Relaxed structures: VOF

In VOF, one O atom in 8 was replaced by N or Cl. All runs used one cell of 24 atoms, in which the atoms and the lattice relaxed.

VOF (Pnma), spin-polarized, relaxed in r2SCAN+D3(BJ)-ATM:
{"group": "Pnma", "cell": {"a": 7.052, "b": 3.233, "c": 5.137}, "sites": [["F", "4c", 0.1127, 0.75, 0.3832], ["O", "4c", 0.1269, 0.75, 0.8969], ["V", "4c", 0.1559, 0.25, 0.1335]]}

VOF (Pnma), spin-polarized, relaxed in HISS:
{"group": "Pnma", "cell": {"a": 7.074, "b": 3.233, "c": 5.134}, "sites": [["F", "4c", 0.1157, 0.75, 0.3845], ["O", "4c", 0.1256, 0.75, 0.899], ["V", "4c", 0.1548, 0.25, 0.1362]]}

N substituting for O in VOF (Pnma), 1 in 8, spin-polarized, relaxed in HSE06:
24
Lattice="0.048 3.24 5.174 0.048 -3.24 5.174 7.0646 0 0.0654" pbc="T T T"
V 4.459 0.81 1.93
F 0.846 -0.818 2.011
N 2.738 0.81 1.982
O 4.465 -0.778 3.122
V 2.474 -0.82 3.298
F 6.324 0.81 3.332
V 6.022 -0.798 4.547
V 6.022 2.418 4.547
F 2.771 -2.43 4.557
F 2.742 0.81 4.575
O 0.932 -0.823 4.676
O 0.932 2.443 4.676
O 6.181 -2.43 5.796
F 4.393 -0.774 5.791
O 6.253 0.81 5.793
F 4.393 2.394 5.791
V 1.13 -2.43 5.882
V 1.163 0.81 5.893
V 4.714 0.81 7.103
F 0.894 -0.802 7.184
O 2.734 0.81 7.254
O 4.513 -0.842 8.296
V 2.522 -0.8 8.471
F 6.306 0.81 8.454

N substituting for O in VOF (Pnma), 1 in 8, spin-polarized, relaxed in PBEsol:
24
Lattice="0.0137 3.1982 5.1409 0.0137 -3.1982 5.1409 6.9968 0 0.0188" pbc="T T T"
F 0.745 -0.818 1.95
V 4.503 0.8 1.914
N 2.601 0.8 1.969
O 4.405 -0.791 3.126
V 2.427 -0.75 3.21
F 6.244 0.8 3.261
F 2.755 -2.399 4.49
V 5.938 -0.797 4.508
F 2.742 0.8 4.537
V 5.938 2.396 4.508
O 0.926 -0.801 4.605
O 0.926 2.4 4.605
O 6.121 -2.399 5.723
O 6.126 0.8 5.723
V 1.137 -2.399 5.805
F 4.303 -0.781 5.766
V 1.094 0.8 5.815
F 4.303 2.38 5.766
F 0.758 -0.781 7.091
V 4.592 0.8 7.07
O 2.619 0.8 7.172
O 4.419 -0.808 8.267
V 2.441 -0.849 8.351
F 6.226 0.8 8.374

N substituting for O in VOF (Pnma), 1 in 8, spin-polarized, relaxed in r2SCAN:
24
Lattice="0.0153 3.2359 5.163 0.0153 -3.2359 5.163 7.0313 0 0.021" pbc="T T T"
N 2.677 0.809 1.938
V 4.483 0.809 1.897
F 0.782 -0.816 2.002
O 4.43 -0.789 3.104
V 2.429 -0.801 3.263
F 6.278 0.809 3.278
F 2.762 -2.427 4.511
V 5.954 -0.802 4.508
F 2.725 0.809 4.545
V 5.954 2.42 4.508
O 0.917 -0.825 4.662
O 0.917 2.443 4.662
O 6.175 0.809 5.745
O 6.13 -2.427 5.761
F 4.323 -0.777 5.755
F 4.323 2.395 5.755
V 1.129 -2.427 5.863
V 1.122 0.809 5.868
V 4.644 0.809 7.069
F 0.798 -0.802 7.165
O 2.653 0.809 7.207
O 4.445 -0.829 8.267
V 2.444 -0.817 8.426
F 6.25 0.809 8.405

N substituting for O in VOF (Pnma), 1 in 8, spin-polarized, relaxed in r2SCAN+D3(BJ)-ATM:
24
Lattice="0.0142 3.2283 5.1503 0.0142 -3.2283 5.1503 7.0134 0 0.0195" pbc="T T T"
N 2.667 0.807 1.934
V 4.478 0.807 1.889
F 0.773 -0.814 1.997
O 4.419 -0.787 3.098
V 2.42 -0.797 3.255
F 6.267 0.807 3.265
F 2.76 -2.421 4.501
V 5.937 -0.8 4.495
F 2.723 0.807 4.536
V 5.937 2.414 4.495
O 0.915 -0.823 4.649
O 0.915 2.437 4.649
O 6.112 -2.421 5.747
F 4.306 -0.775 5.739
O 6.156 0.807 5.729
F 4.306 2.389 5.739
V 1.128 -2.421 5.85
V 1.118 0.807 5.854
F 0.787 -0.8 7.148
V 4.63 0.807 7.05
O 2.642 0.807 7.189
O 4.434 -0.827 8.248
V 2.434 -0.817 8.405
F 6.237 0.807 8.381

N substituting for O in VOF (Pnma), 1 in 8, spin-polarized, relaxed in HISS:
24
Lattice="0.0466 3.2359 5.1583 0.0466 -3.2359 5.1583 7.0442 0 0.0635" pbc="T T T"
V 4.442 0.809 1.917
F 0.843 -0.812 2.007
N 2.743 0.809 1.986
O 4.454 -0.779 3.11
V 2.468 -0.82 3.3
F 6.305 0.809 3.307
V 6.004 -0.798 4.52
V 6.004 2.416 4.52
F 2.761 -2.427 4.551
F 2.737 0.809 4.569
O 0.929 -0.82 4.665
O 0.929 2.438 4.665
O 6.16 -2.427 5.766
F 4.375 -0.776 5.77
O 6.23 0.809 5.766
F 4.375 2.394 5.77
V 1.12 -2.427 5.873
V 1.155 0.809 5.883
V 4.697 0.809 7.071
F 0.89 -0.806 7.166
O 2.721 0.809 7.237
O 4.5 -0.839 8.269
F 6.293 0.809 8.416
V 2.515 -0.798 8.458
